Relaxed structures: SrMoF6

In SrMoF6, a fraction x of the Mo atoms was replaced by W. Every composition used one cell of 16 atoms with 2 of these sites, and the atoms and the lattice relaxed.

SrMoF6 (C2), spin-polarized, relaxed in PBEsol (VASP):
{"group": "C2", "cell": {"a": 5.423, "b": 9.393, "c": 5.302, "beta": 90.01}, "sites": [["F", "4c", 0.1389, 0.188, 0.7236], ["F", "4c", 0.1483, 0.4755, 0.7235], ["F", "4c", 0.2125, 0.8365, 0.7234], ["Mo", "2b", 0, 0.3333, 0.5], ["Sr", "2a", 0, 0, 0]]}

SrMoF6 (C2), spin-polarized, relaxed in vdW-DF2 (VASP):
{"group": "C2", "cell": {"a": 5.445, "b": 9.432, "c": 5.475, "beta": 90.01}, "sites": [["F", "4c", 0.1457, 0.4798, 0.7227], ["F", "4c", 0.1469, 0.1872, 0.7228], ["F", "4c", 0.2076, 0.833, 0.7228], ["Mo", "2b", 0, 0.3333, 0.5], ["Sr", "2a", 0, 0, 0]]}

SrWF6 (C2), relaxed in PBEsol (VASP):
{"group": "C2", "cell": {"a": 5.441, "b": 9.416, "c": 5.327, "beta": 90.0}, "sites": [["F", "4c", 0.1379, 0.8133, 0.2763], ["F", "4c", 0.1513, 0.5245, 0.2764], ["F", "4c", 0.2115, 0.1623, 0.276], ["Sr", "2a", 0, 0, 0], ["W", "2b", 0, 0.6667, 0.5]]}
